HgZnSe2 (C2/m)

This crystal was modelled from HgZnTe2 (C2/m; itself made from HgTe by substitution) by replacing Te by Se, then relaxing it anew from a structure of space group C2/m.

VASP relaxed the cell in r2SCAN+D3(BJ), with PBE PAW potentials (Zn, Se, Hg), a 450 eV cutoff, Gaussian smearing of 0.1 eV. A copy was also relaxed with rev-vdW-DF2 (VASP).

Computing times, on virtual CPUs of a shared Intel Xeon server
Method | k-points | One run
r2SCAN+D3(BJ) (VASP) | 10×10×4 | not given
r2SCAN+D3(BJ) (GPAW) | 10×10×4 | 4.4 min on 8 CPUs
rev-vdW-DF2 (VASP) | 10×10×4 | not given
r2SCAN+rVV10 (VASP) | 10×10×4 | not given
HSE06 (VASP) | 6×6×2 | not given
One run is the wall time to compute the 8-atom cell from scratch, at fixed geometry with those k-points, plus any analysis of its bands, orbitals and charges, which differs between methods.

A machine-learned potential finds that this structure, once disturbed, distorts and gains at least 79 meV per atom. The density of states is a broadened average over interpolated bands, and can be 20% or more from the value at the Fermi level itself. In r2SCAN+D3(BJ) another structure, of space group P-4m2, lies 202 meV/atom lower.

The crystal is monoclinic (C2/m). Its primitive cell in POSCAR format:
HgZnSe2
1.0
2.9568 -2.6897 -0.0356
2.9568 2.6897 -0.0356
-0.1293 0 10.9037
Zn Se Hg
2 4 2
Direct
0.3339 0.3339 0.3799
0.6661 0.6661 0.6201
0.7523 0.7523 0.3932
0.2521 0.2521 0.1459
0.7479 0.7479 0.8541
0.2477 0.2477 0.6068
0.7651 0.7651 0.1282
0.2349 0.2349 0.8718

Property | Method and value
Formation energy (eV/atom) | r2SCAN+D3(BJ) gives −0.309, rev-vdW-DF2 gives −0.232
Volume per atom (Å³) | r2SCAN+D3(BJ) gives 21.68, rev-vdW-DF2 gives 22.12
Density of states at E_F (states/eV per atom) | r2SCAN+D3(BJ) gives 0.34, rev-vdW-DF2 gives 0.46

It has no band gap in r2SCAN+D3(BJ), and the states at the Fermi level are mainly Se p.